Crystal record: Ga5Al3P8 (R3m)

Ga5Al3P8 was modelled from Ga5Al3Sb8 (R3m; itself made from GaSb by substitution) by replacing Sb by P.

Method
We optimised the atoms and lattice with plane-wave r2SCAN, keeping the symmetry. For comparison we relaxed it with the hybrid HSE06.

Computing times, on virtual CPUs of a shared AMD EPYC server
Method | k-points | One run
r2SCAN | 7×7×7 | 2.3 min on 2 CPUs
r2SCAN+rVV10 | 7×7×7 | 60 s on 2 CPUs
DD-RSH-CAM | 4×4×4 | 79 s on 4 CPUs
HSE06 | 4×4×4 | 78 s on 4 CPUs
One run is the wall time to compute the 16-atom cell from scratch, at fixed geometry with those k-points, plus any analysis of its bands, orbitals and charges, which differs between methods. One run of DD-RSH-CAM leaves out the run for its permittivity. Semilocal runs correct the energies, forces and stresses of HSE06 for a coarse k-mesh, and a single run's time leaves them out.

The formation energy's elemental references include orthorhombic P. For the thermal conductivity, force constants were fitted to randomly displaced supercells, with k-meshes of their own, for the phonons' Boltzmann equation with three-phonon, four-phonon and isotope scattering. The crystal is perfect, ordered and at its 0 K volume, and conduction and scattering by electrons are left out. With r2SCAN or PBEsol, half of about 90 measured crystals came within a fifth and nine in ten within a factor of 2, not counting the softest and most anharmonic, for which no value is given. A random alloy can conduct several times less than an ordered one, and tens of times less if its masses differ widely. A learned potential lacks long-range dipole forces, and is typically 10 to 25% from DFT. The HSE06 k-mesh is coarse, which can put its gap about 0.05 eV off.

Properties
Method | Band gap (eV) | Formation energy (eV/atom) | Volume per atom (Å³) | Mean lattice thermal conductivity at 300 K (W/(m K))
r2SCAN | 1.71 | −0.608 | 20.37 | 51.4
HSE06 | 2.08 | −0.601 | 20.45 | n/a

In r2SCAN the gap is indirect; the valence edge is mainly P p; the conduction edge is mainly Al p and P s.

Stability
At 0 K, r2SCAN finds no imaginary vibration at the zone centre.

Structure
The crystal is trigonal (R3m). Its primitive cell in extended XYZ format, in Å:
16
Lattice="1.9313 3.3451 0 -1.9313 3.3451 0 0 -2.2301 25.224" pbc="T T T"
Al 0 0 9.445
Al 0 2.23 12.611
Al 0 4.46 15.78
Ga 0 0 0.001
Ga 0 2.23 3.146
Ga 0 4.46 6.287
Ga 0 0 18.935
Ga 0 2.23 22.081
P 0 2.23 0.785
P 0 4.46 3.928
P 0 0 7.077
P 0 2.23 10.238
P 0 4.46 13.406
P 0 0 16.568
P 0 2.23 19.72
P 0 4.46 22.864